Relaxed structures from a DFT study of interstitial F in MoSi2 (P6222)

They can include metastable forms and reference structures, such as a clean host or a free molecule. Learned potentials proposed many of the starting structures, and made any amorphous part.

A periodic cell (FMo24Si48, charge -1), relaxed in r2SCAN:
73
Lattice="0 -7.9397 -6.5772 0 -7.9397 6.5772 -9.1679 0 -6.5772" pbc="T T T"
Si -8.02 -8.606 -10.935
Mo -8.014 -9.935 -8.739
Si -5.719 -8.602 -8.745
Si -8.025 -7.291 -8.731
Mo -5.742 -5.964 -8.745
Si -8.02 -4.629 -8.736
Si -9.158 -14.567 -6.573
Si -6.91 -13.198 -6.569
Mo -4.581 -11.927 -6.551
Si -6.876 -10.624 -6.557
Si -4.629 -9.262 -6.604
Si -4.615 -6.645 -6.59
Si -6.887 -5.242 -6.565
Si -6.883 -2.659 -6.568
Si -9.167 -9.25 -6.549
Mo -6.875 -7.956 -6.547
Mo -2.294 -7.944 -6.524
Si -9.133 -6.645 -6.536
Mo -3.593 -5.774 -4.589
Si -3.487 -8.807 -4.499
Mo -7.99 -13.9 -4.377
Si -5.754 -12.56 -4.355
Si -8.028 -11.276 -4.357
Mo -5.744 -9.95 -4.377
Mo -1.131 -9.932 -4.359
Si -8.034 -8.592 -4.363
Si -5.692 -7.277 -4.392
Si -0.984 -7.306 -4.397
Mo -8.021 -5.946 -4.36
Si -5.763 -4.592 -4.426
Si -8.008 -3.314 -4.364
Si -3.457 -3.309 -4.385
Mo -5.737 -1.976 -4.35
Si -5.737 -15.243 -4.322
Si -3.411 -11.315 -4.343
Si -1.231 -4.679 -4.348
F -3 -7.309 -3.32
Si -3.463 -15.238 -2.16
Mo -1.152 -13.898 -2.167
Si -3.426 -12.552 -2.157
Si -5.786 -11.256 -2.184
Si -1.177 -11.256 -2.165
Mo -3.446 -9.963 -2.17
Mo -8.04 -9.925 -2.183
Si -5.747 -8.612 -2.208
Si -1.098 -8.597 -2.151
Si -8.051 -7.294 -2.173
Mo -5.737 -5.96 -2.17
Si -3.407 -4.696 -2.207
Si -8.006 -4.62 -2.174
Si -5.753 -3.336 -2.182
Si -1.175 -3.34 -2.181
Mo -3.447 -1.992 -2.168
Mo -1.025 -5.938 -2.098
Si -3.686 -7.4 -1.748
Mo -4.626 -11.811 -0.05
Si -2.318 -13.144 -0.01
Mo -0.004 -11.912 0.023
Si -2.286 -10.597 0.031
Si -4.62 -9.267 0.017
Mo -6.878 -7.949 0.028
Si -2.286 -5.276 0.019
Si -2.284 -2.68 0.015
Si -0.007 -1.312 0.024
Mo -2.263 -7.949 0.078
Mo 0.001 -3.94 0.054
Si -4.683 -6.551 0.172
Mo -1.142 -9.924 2.219
Si -3.457 -8.602 2.224
Si -1.114 -7.294 2.241
Mo -3.435 -5.955 2.235
Si -1.156 -4.619 2.219
Si -1.138 -8.604 4.422

A periodic cell (FMo24Si48, charge -1), relaxed in r2SCAN:
73
Lattice="0 -7.9397 -6.5772 0 -7.9397 6.5772 -9.1679 0 -6.5772" pbc="T T T"
Si -8.067 -8.6 -10.907
Mo -8.029 -9.901 -8.758
Si -5.708 -8.581 -8.751
Si -8.051 -7.27 -8.761
Mo -5.733 -5.944 -8.767
Si -8.009 -4.613 -8.759
Mo -9.156 -11.89 -6.585
Si -6.86 -10.58 -6.583
Si -4.588 -9.225 -6.559
Mo -6.875 -7.916 -6.576
Mo -2.329 -7.947 -6.56
Si -4.588 -6.638 -6.56
Si -6.878 -5.245 -6.58
Mo -9.165 -3.944 -6.572
Si -9.156 -1.264 -6.559
Si -6.836 -13.102 -6.495
Mo -4.571 -11.859 -6.532
Si -6.866 -2.643 -6.533
Si -7.996 -8.689 -4.503
Mo -8.042 -13.867 -4.371
Si -5.731 -12.538 -4.351
Si -8.013 -11.271 -4.379
Si -3.413 -11.24 -4.374
Mo -5.737 -9.909 -4.382
Mo -1.155 -9.917 -4.362
Si -3.469 -8.568 -4.361
Si -1.163 -7.275 -4.368
Mo -8.048 -5.909 -4.418
Mo -3.4 -5.944 -4.43
Si -5.721 -4.57 -4.398
Si -1.163 -4.612 -4.39
Si -8.006 -3.296 -4.376
Si -3.423 -3.306 -4.38
Si -5.69 -15.245 -4.35
Si -5.719 -7.254 -4.348
Mo -5.683 -2.01 -4.321
Si -8.46 -7.45 -2.588
Mo -5.556 -5.795 -2.272
Si -3.477 -15.208 -2.182
Mo -1.204 -13.883 -2.178
Si -3.434 -12.546 -2.195
Si -1.182 -11.253 -2.186
Si -5.771 -11.248 -2.172
Mo -8.037 -9.919 -2.207
Mo -3.443 -9.914 -2.188
Si -5.676 -8.629 -2.167
Si -1.141 -8.573 -2.188
Si -3.457 -7.241 -2.173
Mo -1.152 -5.939 -2.179
Si -7.974 -4.558 -2.207
Si -3.415 -4.596 -2.205
Si -5.718 -3.295 -2.181
Si -1.174 -3.319 -2.192
Mo -3.431 -1.97 -2.173
F -7.347 -6.879 -1.481
Si -2.305 -13.179 -0.005
Mo -4.585 -11.896 -0.007
Si -2.288 -10.598 0.006
Si -4.592 -9.248 0.031
Si -0.037 -9.233 -0.031
Mo -2.292 -7.932 0.005
Si -4.642 -6.628 -0.011
Si 0 -6.622 -0.002
Si -2.315 -5.246 -0.005
Si -2.278 -2.648 0.017
Si -0.079 -14.585 0.082
Mo -6.857 -8.069 0.225
Mo -1.152 -9.91 2.179
Si -3.451 -8.588 2.201
Si -1.181 -7.267 2.168
Mo -3.44 -5.944 2.187
Si -1.166 -4.604 2.189
Si -1.238 -8.668 4.442

A periodic cell (FMo24Si48, net moment 1 μB), relaxed in HSE06:
73
Lattice="0 -7.9397 -6.5772 0 -7.9397 6.5772 -9.1679 0 -6.5772" pbc="T T T"
Si -8.049 -8.597 -10.992
Mo -8.035 -9.931 -8.78
Si -5.696 -8.602 -8.771
Si -8.047 -7.302 -8.785
Mo -5.727 -5.95 -8.779
Si -8.001 -4.627 -8.775
Si -6.863 -10.606 -6.594
Si -4.59 -9.237 -6.587
Mo -6.866 -7.943 -6.6
Mo -2.292 -7.918 -6.563
Si -4.59 -6.652 -6.583
Si -9.16 -6.649 -6.597
Si -6.874 -5.256 -6.6
Si -6.84 -2.665 -6.552
Si -6.835 -13.176 -6.549
Si -8.031 -8.666 -4.491
Mo -8.017 -5.934 -4.45
Si -5.652 -15.251 -4.35
Mo -8.026 -13.876 -4.378
Si -5.731 -12.563 -4.38
Si -7.994 -11.267 -4.384
Si -3.426 -11.248 -4.406
Mo -5.737 -9.92 -4.401
Mo -1.151 -9.929 -4.383
Si -3.474 -8.592 -4.386
Si -5.718 -7.293 -4.389
Mo -3.445 -5.945 -4.389
Si -5.736 -4.618 -4.384
Si -1.187 -4.601 -4.365
Si -7.996 -3.323 -4.378
Si -3.434 -3.31 -4.376
Si -1.156 -7.34 -4.312
Mo -5.675 -2.032 -4.329
Si -8.05 -7.341 -2.497
Mo -1.215 -13.85 -2.275
Si -3.453 -15.222 -2.208
Si -3.442 -12.541 -2.249
Si -1.183 -11.26 -2.216
Si -5.759 -11.249 -2.199
Mo -8.024 -9.919 -2.21
Mo -3.443 -9.923 -2.211
Si -1.131 -8.61 -2.179
Si -3.477 -7.295 -2.19
Mo -5.751 -5.968 -2.205
Mo -1.15 -5.957 -2.196
Si -8.021 -4.658 -2.18
Si -3.407 -4.615 -2.193
Si -5.766 -3.342 -2.189
Si -1.163 -3.3 -2.193
Mo -3.41 -1.974 -2.168
Si -5.746 -8.584 -2.147
F -8.308 -7.126 -0.708
Si -2.418 -13.137 -0.077
Mo -4.587 -11.899 -0.009
Mo -0.008 -11.885 0.015
Si -2.278 -10.59 -0.01
Si -4.542 -9.277 0.011
Si -0.017 -9.239 -0.033
Mo -2.273 -7.945 -0.01
Si -4.558 -6.664 0.011
Si -2.297 -5.271 -0.015
Mo -4.581 -3.965 -0.011
Mo -0.003 -3.966 -0.009
Si -2.289 -2.674 -0.002
Si -0.027 -1.418 0.015
Si -0.367 -14.289 0.24
Mo -6.659 -8.086 0.157
Mo -1.143 -9.916 2.179
Si -3.422 -8.601 2.2
Si -1.137 -7.288 2.183
Mo -3.443 -5.948 2.166
Si -1.177 -4.611 2.165
Si -1.102 -8.564 4.406

A periodic cell (FMo24Si48, net moment 1 μB), relaxed in DD-RSH-CAM:
73
Lattice="0 -7.9397 -6.5772 0 -7.9397 6.5772 -9.1679 0 -6.5772" pbc="T T T"
Si -8.049 -8.598 -10.99
Mo -8.037 -9.929 -8.78
Si -5.697 -8.603 -8.771
Si -8.044 -7.3 -8.785
Mo -5.727 -5.951 -8.777
Si -8.004 -4.63 -8.775
Si -6.863 -10.599 -6.593
Si -4.589 -9.242 -6.586
Mo -6.863 -7.942 -6.602
Mo -2.291 -7.92 -6.565
Si -9.159 -6.647 -6.598
Si -4.588 -6.649 -6.581
Si -6.873 -5.262 -6.598
Si -6.84 -2.663 -6.552
Si -6.834 -13.169 -6.549
Si -8.029 -8.663 -4.488
Mo -8.022 -5.932 -4.45
Si -5.657 -15.249 -4.351
Mo -8.025 -13.879 -4.38
Si -5.728 -12.564 -4.378
Si -7.997 -11.266 -4.385
Si -3.431 -11.244 -4.404
Mo -5.739 -9.917 -4.4
Mo -1.152 -9.93 -4.382
Si -3.472 -8.592 -4.386
Si -5.723 -7.289 -4.386
Mo -3.446 -5.944 -4.387
Si -5.734 -4.62 -4.382
Si -1.183 -4.605 -4.369
Si -7.998 -3.32 -4.378
Si -3.438 -3.308 -4.376
Si -1.156 -7.336 -4.319
Mo -5.676 -2.03 -4.329
Si -8.052 -7.338 -2.484
Mo -1.216 -13.85 -2.274
Si -3.451 -15.22 -2.208
Si -3.445 -12.543 -2.246
Si -1.182 -11.259 -2.214
Si -5.757 -11.248 -2.199
Mo -8.025 -9.92 -2.209
Mo -3.442 -9.923 -2.21
Si -1.134 -8.61 -2.181
Si -3.474 -7.294 -2.19
Mo -5.745 -5.968 -2.199
Mo -1.148 -5.957 -2.198
Si -8.021 -4.655 -2.182
Si -3.408 -4.617 -2.192
Si -5.763 -3.341 -2.188
Si -1.161 -3.301 -2.194
Mo -3.41 -1.974 -2.168
Si -5.749 -8.586 -2.148
F -8.305 -7.115 -0.718
Si -2.412 -13.144 -0.074
Mo -4.589 -11.9 -0.007
Mo -0.008 -11.883 0.012
Si -2.279 -10.588 -0.009
Si -4.546 -9.282 0.008
Si -0.017 -9.241 -0.033
Mo -2.273 -7.947 -0.011
Si -4.56 -6.664 0.011
Si -2.296 -5.276 -0.015
Mo -4.58 -3.966 -0.01
Mo -0.001 -3.971 -0.006
Si -2.288 -2.672 -0.002
Si -0.027 -1.423 0.016
Si -0.347 -14.3 0.221
Mo -6.668 -8.088 0.157
Mo -1.142 -9.917 2.178
Si -3.42 -8.602 2.199
Si -1.141 -7.287 2.183
Mo -3.447 -5.943 2.165
Si -1.177 -4.612 2.166
Si -1.106 -8.568 4.406

A periodic cell (FMo24Si48, charge +1), relaxed in HSE06:
73
Lattice="0 -7.9397 -6.5772 0 -7.9397 6.5772 -9.1679 0 -6.5772" pbc="T T T"
Si -8.052 -8.6 -10.987
Mo -8.027 -9.935 -8.776
Si -5.7 -8.605 -8.772
Si -8.045 -7.303 -8.781
Mo -5.726 -5.949 -8.776
Si -7.996 -4.629 -8.772
Si -6.86 -10.607 -6.593
Si -4.59 -9.237 -6.589
Mo -6.863 -7.944 -6.597
Mo -2.286 -7.923 -6.563
Si -4.588 -6.652 -6.584
Si -9.157 -6.649 -6.596
Si -6.874 -5.261 -6.602
Si -6.847 -2.671 -6.551
Si -6.836 -13.17 -6.545
Si -8.028 -8.667 -4.491
Mo -8.013 -5.929 -4.453
Mo -8.012 -13.883 -4.382
Si -5.727 -12.562 -4.379
Si -7.993 -11.264 -4.379
Si -3.425 -11.248 -4.404
Mo -5.729 -9.923 -4.4
Mo -1.148 -9.931 -4.376
Si -3.471 -8.593 -4.388
Si -5.716 -7.291 -4.391
Mo -3.448 -5.942 -4.385
Si -5.737 -4.617 -4.391
Si -1.19 -4.597 -4.365
Si -8.002 -3.326 -4.376
Si -3.436 -3.305 -4.379
Mo -5.696 -2.011 -4.36
Si -5.66 -15.251 -4.348
Si -1.155 -7.345 -4.304
Si -8.061 -7.332 -2.506
Mo -1.214 -13.852 -2.274
Si -3.454 -15.224 -2.207
Si -3.44 -12.542 -2.247
Si -5.752 -11.254 -2.198
Si -1.18 -11.265 -2.21
Mo -8.003 -9.911 -2.191
Mo -3.442 -9.922 -2.205
Si -5.739 -8.588 -2.175
Si -1.126 -8.615 -2.173
Si -3.468 -7.296 -2.197
Mo -5.759 -5.997 -2.189
Mo -1.144 -5.957 -2.2
Si -8.021 -4.664 -2.175
Si -3.399 -4.613 -2.195
Si -5.765 -3.345 -2.193
Si -1.161 -3.302 -2.191
Mo -3.418 -1.976 -2.177
F -8.322 -7.144 -0.701
Si -2.421 -13.134 -0.079
Mo -4.588 -11.893 -0.009
Mo -0.008 -11.886 0.021
Si -2.275 -10.589 -0.003
Si -4.537 -9.27 -0.002
Si -0.015 -9.239 -0.03
Mo -2.274 -7.941 -0.009
Si -4.541 -6.656 0.009
Si -2.291 -5.272 -0.014
Mo -4.58 -3.975 -0.018
Mo -0.003 -3.965 -0.012
Si -2.294 -2.677 -0.003
Si -0.042 -1.434 0.015
Mo -6.704 -8.025 0.131
Si -0.38 -14.284 0.254
Mo -1.138 -9.913 2.186
Si -3.424 -8.595 2.199
Si -1.135 -7.287 2.183
Mo -3.449 -5.95 2.166
Si -1.177 -4.612 2.166
Si -1.101 -8.566 4.408

A periodic cell (FMo24Si48, atomic moments summing to 0.8 μB), relaxed in HSE06:
73
Lattice="0 -7.9397 -6.5772 0 -7.9397 6.5772 -9.1679 0 -6.5772" pbc="T T T"
Si -8.049 -8.597 -10.992
Mo -8.035 -9.931 -8.78
Si -5.695 -8.602 -8.771
Si -8.047 -7.302 -8.785
Mo -5.727 -5.95 -8.779
Si -8.001 -4.627 -8.775
Si -6.863 -10.606 -6.594
Si -4.59 -9.237 -6.587
Mo -6.866 -7.943 -6.601
Mo -2.292 -7.918 -6.563
Si -4.59 -6.652 -6.583
Si -9.16 -6.649 -6.598
Si -6.874 -5.256 -6.601
Si -6.84 -2.665 -6.552
Si -6.834 -13.175 -6.549
Si -8.031 -8.666 -4.491
Mo -8.017 -5.934 -4.451
Mo -8.026 -13.876 -4.378
Si -5.731 -12.562 -4.38
Si -7.994 -11.267 -4.384
Si -3.426 -11.248 -4.405
Mo -5.737 -9.92 -4.401
Mo -1.151 -9.929 -4.383
Si -3.474 -8.591 -4.386
Si -5.718 -7.293 -4.389
Mo -3.445 -5.945 -4.389
Si -5.736 -4.618 -4.384
Si -1.187 -4.6 -4.364
Si -7.995 -3.323 -4.379
Si -3.434 -3.31 -4.376
Si -5.652 -15.252 -4.35
Si -1.156 -7.34 -4.312
Mo -5.675 -2.033 -4.328
Si -8.05 -7.342 -2.499
Mo -1.215 -13.85 -2.275
Si -3.453 -15.222 -2.208
Si -3.442 -12.541 -2.248
Si -1.183 -11.26 -2.216
Si -5.759 -11.249 -2.199
Mo -8.024 -9.919 -2.21
Mo -3.443 -9.923 -2.211
Si -1.13 -8.61 -2.179
Si -3.477 -7.295 -2.19
Mo -5.751 -5.969 -2.205
Mo -1.15 -5.957 -2.196
Si -8.02 -4.657 -2.18
Si -3.407 -4.615 -2.193
Si -5.766 -3.342 -2.189
Si -1.164 -3.301 -2.193
Mo -3.41 -1.974 -2.168
Si -5.746 -8.583 -2.147
F -8.308 -7.126 -0.709
Si -2.418 -13.137 -0.077
Mo -4.587 -11.898 -0.009
Mo -0.008 -11.884 0.015
Si -2.278 -10.59 -0.01
Si -4.542 -9.277 0.011
Si -0.018 -9.239 -0.033
Mo -2.273 -7.945 -0.01
Si -4.558 -6.664 0.011
Si -2.297 -5.271 -0.015
Mo -4.581 -3.965 -0.011
Mo -0.003 -3.966 -0.009
Si -2.289 -2.675 -0.002
Si -0.028 -1.418 0.015
Si -0.369 -14.289 0.242
Mo -6.658 -8.086 0.157
Mo -1.143 -9.916 2.179
Si -3.422 -8.601 2.2
Si -1.137 -7.288 2.183
Mo -3.443 -5.948 2.166
Si -1.177 -4.611 2.165
Si -1.101 -8.564 4.406

A periodic cell (FMo24Si48, charge -1), relaxed in HSE06:
73
Lattice="0 -7.9397 -6.5772 0 -7.9397 6.5772 -9.1679 0 -6.5772" pbc="T T T"
Si -7.983 -8.527 -10.969
Mo -8.153 -5.903 -10.727
Mo -8.011 -9.922 -8.776
Mo -5.696 -5.956 -8.751
Si -5.699 -8.606 -8.734
Si -8.079 -7.293 -8.733
Si -8.007 -4.587 -8.718
Si -6.818 -12.8 -6.958
Mo -9.148 -11.896 -6.592
Si -4.556 -9.234 -6.564
Mo -6.863 -7.933 -6.566
Mo -2.271 -7.937 -6.575
Si -9.161 -6.647 -6.559
Si -4.553 -6.64 -6.578
Si -6.869 -5.267 -6.571
Si -6.838 -2.671 -6.603
Si -9.134 -1.319 -6.556
Mo -4.556 -11.856 -6.548
Si -6.87 -10.475 -6.526
Mo -9.15 -3.967 -6.549
F -6.853 -14.05 -5.828
Si -7.989 -11.302 -4.375
Si -3.39 -11.252 -4.377
Mo -5.7 -9.886 -4.373
Mo -1.133 -9.93 -4.378
Si -8.033 -8.597 -4.362
Si -3.425 -8.584 -4.373
Si -5.693 -7.289 -4.392
Si -1.131 -7.276 -4.355
Mo -8.007 -5.967 -4.392
Mo -3.417 -5.956 -4.405
Si -5.722 -4.622 -4.385
Si -7.974 -3.28 -4.415
Si -3.405 -3.331 -4.374
Mo -5.691 -2.015 -4.358
Si -5.633 -15.322 -4.295
Si -5.708 -12.494 -4.307
Si -1.145 -4.631 -4.328
Si -8.101 -4.604 -2.32
Si -3.445 -15.24 -2.194
Mo -1.141 -13.903 -2.207
Si -3.404 -12.575 -2.193
Si -5.737 -11.256 -2.185
Si -1.178 -11.251 -2.186
Mo -8.046 -9.959 -2.227
Mo -3.406 -9.945 -2.2
Si -5.66 -8.615 -2.213
Si -1.117 -8.598 -2.186
Si -8.018 -7.304 -2.162
Si -3.426 -7.288 -2.185
Mo -5.672 -5.954 -2.221
Si -3.406 -4.635 -2.176
Si -5.715 -3.289 -2.208
Si -1.16 -3.322 -2.179
Mo -3.42 -1.986 -2.175
Mo -1.216 -5.969 -2.105
Mo -6.812 -8.168 -0.101
Si -0.025 -14.58 0.007
Si -2.277 -13.198 0.01
Mo -4.566 -11.91 0.005
Si -2.275 -10.61 0.012
Si -4.565 -9.291 -0.006
Si -0.007 -9.243 0.007
Mo -2.273 -7.974 0.022
Si -4.536 -6.706 -0.013
Si -2.304 -5.252 0.024
Si -2.256 -2.656 0.003
Mo -1.144 -9.937 2.187
Si -3.422 -8.623 2.195
Si -1.123 -7.307 2.197
Mo -3.421 -5.976 2.186
Si -1.157 -4.624 2.195
Si -1.098 -8.605 4.398

A periodic cell (FMo24Si48, charge +1), relaxed in DD-RSH-CAM:
73
Lattice="0 -7.9397 -6.5772 0 -7.9397 6.5772 -9.1679 0 -6.5772" pbc="T T T"
Si -8.051 -8.6 -10.988
Mo -8.028 -9.933 -8.778
Si -5.701 -8.606 -8.772
Si -8.044 -7.302 -8.782
Mo -5.726 -5.948 -8.778
Si -7.998 -4.629 -8.772
Si -6.86 -10.606 -6.593
Si -4.591 -9.238 -6.589
Mo -6.863 -7.943 -6.597
Mo -2.286 -7.925 -6.562
Si -4.587 -6.651 -6.584
Si -9.157 -6.647 -6.597
Si -6.874 -5.262 -6.602
Si -6.848 -2.668 -6.552
Si -6.836 -13.173 -6.546
Si -8.027 -8.668 -4.491
Mo -8.015 -5.927 -4.453
Mo -8.013 -13.883 -4.382
Si -5.726 -12.562 -4.379
Si -7.994 -11.264 -4.379
Si -3.426 -11.247 -4.403
Mo -5.728 -9.922 -4.4
Mo -1.148 -9.933 -4.376
Si -3.47 -8.593 -4.388
Si -5.718 -7.29 -4.39
Mo -3.447 -5.942 -4.386
Si -5.736 -4.617 -4.391
Si -1.188 -4.598 -4.366
Si -8.003 -3.325 -4.375
Si -3.437 -3.305 -4.379
Mo -5.696 -2.011 -4.361
Si -5.661 -15.25 -4.348
Si -1.156 -7.345 -4.304
Si -8.057 -7.335 -2.505
Mo -1.212 -13.853 -2.272
Si -3.452 -15.224 -2.206
Si -3.442 -12.542 -2.246
Si -5.752 -11.253 -2.198
Si -1.179 -11.264 -2.209
Mo -8.005 -9.914 -2.194
Mo -3.443 -9.923 -2.205
Si -5.739 -8.588 -2.174
Si -1.127 -8.615 -2.173
Si -3.467 -7.295 -2.197
Mo -5.755 -5.993 -2.193
Mo -1.144 -5.956 -2.201
Si -8.021 -4.665 -2.174
Si -3.4 -4.614 -2.195
Si -5.764 -3.343 -2.193
Si -1.161 -3.302 -2.191
Mo -3.42 -1.976 -2.177
F -8.321 -7.148 -0.702
Si -2.421 -13.136 -0.079
Mo -4.588 -11.892 -0.008
Mo -0.008 -11.884 0.021
Si -2.275 -10.588 -0.003
Si -4.538 -9.27 -0.002
Si -0.015 -9.24 -0.031
Mo -2.274 -7.941 -0.007
Si -4.542 -6.654 0.007
Si -2.292 -5.273 -0.013
Mo -4.58 -3.975 -0.016
Mo -0.004 -3.967 -0.009
Si -2.294 -2.676 -0.002
Si -0.042 -1.435 0.014
Mo -6.702 -8.027 0.133
Si -0.376 -14.287 0.252
Mo -1.139 -9.913 2.185
Si -3.424 -8.595 2.199
Si -1.135 -7.287 2.184
Mo -3.448 -5.949 2.167
Si -1.175 -4.613 2.167
Si -1.103 -8.568 4.407

A periodic cell (FMo24Si48, atomic moments summing to 0.9 μB), relaxed in DD-RSH-CAM:
73
Lattice="0 -7.9397 -6.5772 0 -7.9397 6.5772 -9.1679 0 -6.5772" pbc="T T T"
Si -8.048 -8.596 -10.993
Mo -8.035 -9.929 -8.782
Si -5.697 -8.603 -8.771
Si -8.046 -7.3 -8.785
Mo -5.727 -5.949 -8.78
Si -8.002 -4.628 -8.775
Si -6.862 -10.605 -6.595
Si -4.59 -9.238 -6.587
Mo -6.865 -7.942 -6.6
Mo -2.292 -7.92 -6.562
Si -4.589 -6.651 -6.583
Si -9.159 -6.648 -6.598
Si -6.874 -5.257 -6.601
Si -6.841 -2.664 -6.553
Si -6.835 -13.178 -6.549
Si -8.031 -8.666 -4.491
Mo -8.018 -5.933 -4.452
Mo -8.026 -13.876 -4.379
Si -5.73 -12.562 -4.38
Si -7.996 -11.267 -4.384
Si -3.427 -11.246 -4.404
Mo -5.737 -9.919 -4.401
Mo -1.151 -9.93 -4.383
Si -3.473 -8.592 -4.386
Si -5.719 -7.293 -4.389
Mo -3.445 -5.945 -4.39
Si -5.735 -4.618 -4.384
Si -1.186 -4.6 -4.365
Si -7.996 -3.323 -4.378
Si -3.435 -3.309 -4.376
Si -5.653 -15.249 -4.349
Si -1.157 -7.34 -4.312
Mo -5.675 -2.03 -4.331
Si -8.048 -7.345 -2.497
Mo -1.214 -13.85 -2.274
Si -3.452 -15.222 -2.207
Si -3.443 -12.541 -2.248
Si -1.182 -11.259 -2.214
Si -5.759 -11.248 -2.199
Mo -8.025 -9.921 -2.211
Mo -3.444 -9.923 -2.21
Si -1.131 -8.611 -2.179
Si -3.476 -7.294 -2.191
Mo -5.748 -5.968 -2.205
Mo -1.15 -5.956 -2.197
Si -8.021 -4.66 -2.179
Si -3.408 -4.616 -2.192
Si -5.765 -3.341 -2.189
Si -1.163 -3.3 -2.193
Mo -3.411 -1.974 -2.169
Si -5.747 -8.584 -2.147
F -8.308 -7.133 -0.708
Si -2.417 -13.138 -0.077
Mo -4.588 -11.898 -0.008
Mo -0.007 -11.883 0.016
Si -2.277 -10.589 -0.01
Si -4.541 -9.277 0.01
Si -0.018 -9.239 -0.034
Mo -2.273 -7.944 -0.009
Si -4.557 -6.662 0.011
Si -2.297 -5.272 -0.015
Mo -4.58 -3.965 -0.009
Mo -0.003 -3.968 -0.007
Si -2.288 -2.673 -0.002
Si -0.028 -1.42 0.014
Si -0.367 -14.292 0.24
Mo -6.658 -8.083 0.159
Mo -1.143 -9.915 2.178
Si -3.421 -8.6 2.201
Si -1.137 -7.287 2.183
Mo -3.444 -5.947 2.166
Si -1.176 -4.612 2.166
Si -1.103 -8.566 4.405

A periodic cell (FMo24Si48, charge -1), relaxed in DD-RSH-CAM:
73
Lattice="0 -7.9397 -6.5772 0 -7.9397 6.5772 -9.1679 0 -6.5772" pbc="T T T"
Si -7.982 -8.528 -10.968
Mo -8.152 -5.906 -10.729
Mo -8.012 -9.922 -8.776
Mo -5.697 -5.957 -8.752
Si -5.7 -8.608 -8.734
Si -8.077 -7.293 -8.732
Si -8.007 -4.588 -8.717
Si -6.82 -12.802 -6.956
Mo -9.148 -11.896 -6.59
Si -4.556 -9.235 -6.564
Mo -6.863 -7.933 -6.564
Mo -2.271 -7.938 -6.574
Si -9.16 -6.645 -6.559
Si -4.553 -6.639 -6.579
Si -6.869 -5.269 -6.571
Si -6.838 -2.671 -6.603
Si -9.135 -1.32 -6.556
Mo -4.555 -11.857 -6.547
Si -6.87 -10.473 -6.526
Mo -9.15 -3.967 -6.547
F -6.854 -14.051 -5.83
Si -7.99 -11.301 -4.375
Si -3.391 -11.252 -4.377
Mo -5.699 -9.886 -4.374
Mo -1.133 -9.93 -4.378
Si -8.031 -8.597 -4.361
Si -3.423 -8.585 -4.372
Si -5.694 -7.288 -4.391
Si -1.132 -7.275 -4.355
Mo -8.007 -5.967 -4.393
Mo -3.418 -5.955 -4.406
Si -5.721 -4.623 -4.384
Si -7.976 -3.28 -4.415
Si -3.406 -3.33 -4.373
Mo -5.693 -2.014 -4.361
Si -5.635 -15.321 -4.295
Si -5.706 -12.496 -4.308
Si -1.144 -4.631 -4.329
Si -8.103 -4.604 -2.319
Si -3.445 -15.239 -2.194
Mo -1.142 -13.904 -2.208
Si -3.406 -12.576 -2.192
Si -5.735 -11.255 -2.185
Si -1.178 -11.251 -2.185
Mo -8.044 -9.958 -2.226
Mo -3.405 -9.946 -2.201
Si -5.661 -8.615 -2.213
Si -1.117 -8.599 -2.186
Si -8.017 -7.301 -2.162
Si -3.425 -7.287 -2.185
Mo -5.673 -5.954 -2.222
Si -3.408 -4.636 -2.175
Si -5.715 -3.289 -2.207
Si -1.158 -3.321 -2.179
Mo -3.42 -1.985 -2.176
Mo -1.214 -5.968 -2.108
Mo -6.813 -8.167 -0.1
Si -0.025 -14.579 0.007
Si -2.277 -13.2 0.009
Mo -4.566 -11.91 0.007
Si -2.275 -10.608 0.012
Si -4.565 -9.291 -0.007
Si -0.007 -9.244 0.006
Mo -2.272 -7.973 0.023
Si -4.535 -6.703 -0.014
Si -2.304 -5.253 0.024
Si -2.255 -2.655 0.003
Mo -1.143 -9.936 2.186
Si -3.421 -8.623 2.195
Si -1.124 -7.306 2.197
Mo -3.421 -5.976 2.186
Si -1.156 -4.624 2.196
Si -1.098 -8.606 4.398
